Relaxed structures: Mg3CdO4

In Mg3CdO4, one O atom in 16 (next to 1 Cd and 5 Mg) was replaced by N or S. All runs used one cell of 32 atoms, in which the atoms and the lattice relaxed.

N substituting for O (next to 1 Cd and 5 Mg) in Mg3CdO4 (Cmmm), 1 in 16, spin-polarized, relaxed in HSE06:
{"group": "Imm2", "cell": {"a": 6.191, "b": 12.299, "c": 8.726}, "sites": [["Cd", "2a", 0, 0, 0.4986], ["Cd", "2b", 0, 0.5, 0.4978], ["Cd", "4d", 0, 0.2497, 0.5006], ["Mg", "2a", 0, 0, 0.0005], ["Mg", "2b", 0, 0.5, 0.0077], ["Mg", "4d", 0, 0.2505, 0.9997], ["Mg", "8e", 0.2478, 0.1255, 0.7506], ["Mg", "8e", 0.249, 0.1247, 0.2493], ["N", "2b", 0, 0.5, 0.7516], ["O", "2a", 0, 0, 0.2399], ["O", "2a", 0, 0, 0.7592], ["O", "2b", 0, 0.5, 0.2432], ["O", "4d", 0, 0.2467, 0.7597], ["O", "4d", 0, 0.2494, 0.2407], ["O", "8e", 0.2278, 0.3753, 0.0013], ["O", "8e", 0.2298, 0.1248, 0.9988]]}

N substituting for O (next to 1 Cd and 5 Mg) in Mg3CdO4 (Cmmm), 1 in 16, spin-polarized, relaxed in PBEsol:
{"group": "Imm2", "cell": {"a": 6.208, "b": 12.331, "c": 8.7}, "sites": [["Cd", "2a", 0, 0, 0.4986], ["Cd", "2b", 0, 0.5, 0.501], ["Cd", "4d", 0, 0.2498, 0.5006], ["Mg", "2a", 0, 0, 0.0001], ["Mg", "2b", 0, 0.5, 0.0034], ["Mg", "4d", 0, 0.2506, 0], ["Mg", "8e", 0.2482, 0.1254, 0.7507], ["Mg", "8e", 0.2496, 0.376, 0.7495], ["N", "2b", 0, 0.5, 0.75], ["O", "2a", 0, 0, 0.2395], ["O", "2a", 0, 0, 0.7592], ["O", "2b", 0, 0.5, 0.2457], ["O", "4d", 0, 0.2468, 0.7599], ["O", "4d", 0, 0.2493, 0.2407], ["O", "8e", 0.2275, 0.3752, 0.002], ["O", "8e", 0.2287, 0.1251, 0.9979]]}

N substituting for O (next to 1 Cd and 5 Mg) in Mg3CdO4 (Cmmm), 1 in 16, spin-polarized, relaxed in r2SCAN:
{"group": "Imm2", "cell": {"a": 6.202, "b": 12.309, "c": 8.72}, "sites": [["Cd", "2a", 0, 0, 0.4987], ["Cd", "2b", 0, 0.5, 0.4991], ["Cd", "4d", 0, 0.2497, 0.5006], ["Mg", "2a", 0, 0, 0.0003], ["Mg", "2b", 0, 0.5, 0.0059], ["Mg", "4d", 0, 0.2505, 0.9998], ["Mg", "8e", 0.2481, 0.1254, 0.7507], ["Mg", "8e", 0.2496, 0.1245, 0.2494], ["N", "2b", 0, 0.5, 0.7513], ["O", "2a", 0, 0, 0.2396], ["O", "2a", 0, 0, 0.7594], ["O", "2b", 0, 0.5, 0.2437], ["O", "4d", 0, 0.2467, 0.76], ["O", "4d", 0, 0.2495, 0.2405], ["O", "8e", 0.2273, 0.3753, 0.0015], ["O", "8e", 0.229, 0.1249, 0.9985]]}

S substituting for O (next to 1 Cd and 5 Mg) in Mg3CdO4 (Cmmm), 1 in 16, relaxed in HSE06:
{"group": "Imm2", "cell": {"a": 6.258, "b": 12.411, "c": 8.929}, "sites": [["Cd", "2a", 0, 0, 0.4941], ["Cd", "2b", 0, 0.5, 0.4888], ["Cd", "4d", 0, 0.2499, 0.5018], ["Mg", "2a", 0, 0, 0.997], ["Mg", "2b", 0, 0.5, 0.0258], ["Mg", "4d", 0, 0.2557, 0.9939], ["Mg", "8e", 0.2309, 0.1348, 0.2368], ["Mg", "8e", 0.2414, 0.1247, 0.752], ["O", "2a", 0, 0, 0.2354], ["O", "2a", 0, 0, 0.7613], ["O", "2b", 0, 0.5, 0.2475], ["O", "4d", 0, 0.2485, 0.7594], ["O", "4d", 0, 0.2497, 0.2423], ["O", "8e", 0.2251, 0.1283, 0.9955], ["O", "8e", 0.2327, 0.3746, 0.0146], ["S", "2b", 0, 0.5, 0.7598]]}

S substituting for O (next to 1 Cd and 5 Mg) in Mg3CdO4 (Cmmm), 1 in 16, relaxed in PBEsol:
{"group": "Imm2", "cell": {"a": 6.273, "b": 12.443, "c": 8.892}, "sites": [["Cd", "2a", 0, 0, 0.4953], ["Cd", "2b", 0, 0.5, 0.4874], ["Cd", "4d", 0, 0.252, 0.5031], ["Mg", "2a", 0, 0, 0.9989], ["Mg", "2b", 0, 0.5, 0.0224], ["Mg", "4d", 0, 0.2541, 0.9951], ["Mg", "8e", 0.2313, 0.1349, 0.2433], ["Mg", "8e", 0.2418, 0.1248, 0.7515], ["O", "2a", 0, 0, 0.2372], ["O", "2a", 0, 0, 0.76], ["O", "2b", 0, 0.5, 0.2449], ["O", "4d", 0, 0.248, 0.7597], ["O", "4d", 0, 0.2512, 0.2412], ["O", "8e", 0.2242, 0.128, 0.9953], ["O", "8e", 0.2326, 0.3741, 0.0097], ["S", "2b", 0, 0.5, 0.7566]]}

S substituting for O (next to 1 Cd and 5 Mg) in Mg3CdO4 (Cmmm), 1 in 16, relaxed in r2SCAN:
{"group": "Imm2", "cell": {"a": 6.27, "b": 12.423, "c": 8.917}, "sites": [["Cd", "2a", 0, 0, 0.495], ["Cd", "2b", 0, 0.5, 0.4878], ["Cd", "4d", 0, 0.2509, 0.5024], ["Mg", "2a", 0, 0, 0.9977], ["Mg", "2b", 0, 0.5, 0.0239], ["Mg", "4d", 0, 0.2547, 0.9946], ["Mg", "8e", 0.2311, 0.1347, 0.24], ["Mg", "8e", 0.2417, 0.1248, 0.7517], ["O", "2a", 0, 0, 0.2362], ["O", "2a", 0, 0, 0.7606], ["O", "2b", 0, 0.5, 0.2456], ["O", "4d", 0, 0.248, 0.7597], ["O", "4d", 0, 0.2503, 0.2417], ["O", "8e", 0.2243, 0.128, 0.9954], ["O", "8e", 0.2322, 0.3742, 0.0123], ["S", "2b", 0, 0.5, 0.7584]]}
